Relaxed structures: Cs2NiF6

Films of Cs2NiF6 with (110) faces were cut to different thicknesses. Each has the bulk's composition, and bare surfaces. Indices refer to the conventional cell of the ordered crystal (Fm-3m). The in-plane lattice was held at the bulk's, and all atoms relaxed.

The (110) surface of Cs2NiF6 (Fm-3m), 6.2 Å film, relaxed in PBEsol (VASP):
18
Lattice="6.2415 0 0 0 8.8268 0 0 0 18.6543" pbc="T T F"
F 1.843 0 6.677
F 4.399 0 6.677
Cs 0 2.094 7.772
Cs 0 6.732 7.772
Ni 3.121 0 7.917
F 3.121 1.794 7.932
F 3.121 7.033 7.932
F 1.847 0 9.199
F 4.395 0 9.199
F 1.274 4.413 9.456
F 4.968 4.413 9.456
F 0 2.62 10.722
Ni 0 4.413 10.737
F 0 6.207 10.722
Cs 3.121 2.319 10.882
Cs 3.121 6.508 10.882
F 1.278 4.413 11.977
F 4.963 4.413 11.977

The (110) surface of Cs2NiF6 (Fm-3m), 9.4 Å film, relaxed in PBEsol (VASP):
27
Lattice="6.2415 0 0 0 8.8268 0 0 0 21.7749" pbc="T T F"
F 1.835 0 6.589
F 4.407 0 6.589
Ni 3.121 0 7.82
F 3.121 1.794 7.84
Cs 0 2.083 7.802
Cs 0 6.743 7.802
F 3.121 7.032 7.84
F 1.84 0 9.096
F 4.401 0 9.096
F 1.258 4.413 9.609
F 4.984 4.413 9.609
Cs 3.121 2.203 10.887
F 0 2.621 10.887
Ni 0 4.413 10.887
F 0 6.206 10.887
Cs 3.121 6.623 10.887
F 1.258 4.413 12.166
F 4.984 4.413 12.166
F 1.84 0 12.679
F 4.401 0 12.679
F 3.121 1.794 13.935
F 3.121 7.032 13.935
Ni 3.121 0 13.954
Cs 0 2.083 13.973
Cs 0 6.743 13.973
F 1.835 0 15.186
F 4.407 0 15.186

The (110) surface of Cs2NiF6 (Fm-3m), 12.5 Å film, relaxed in PBEsol (VASP):
36
Lattice="6.2415 0 0 0 8.8268 0 0 0 24.8954" pbc="T T F"
F 1.838 0 6.611
F 4.403 0 6.611
Ni 3.121 0 7.846
Cs 0 2.089 7.777
Cs 0 6.738 7.777
F 3.121 1.794 7.867
F 3.121 7.033 7.867
F 1.841 0 9.122
F 4.401 0 9.122
F 1.263 4.413 9.535
F 4.979 4.413 9.535
F 0 2.621 10.812
Ni 0 4.413 10.808
F 0 6.206 10.812
Cs 3.121 2.197 10.912
Cs 3.121 6.63 10.912
F 1.264 4.413 12.079
F 4.978 4.413 12.079
F 1.857 0 12.817
F 4.385 0 12.817
Cs 0 2.217 13.984
Cs 0 6.61 13.984
Ni 3.121 0 14.087
F 3.121 1.792 14.084
F 3.121 7.035 14.084
F 1.858 0 15.36
F 4.383 0 15.36
F 1.28 4.413 15.774
F 4.961 4.413 15.774
F 0 2.619 17.028
Ni 0 4.413 17.049
F 0 6.207 17.028
Cs 3.121 2.325 17.119
Cs 3.121 6.502 17.119
F 1.282 4.413 18.285
F 4.959 4.413 18.285
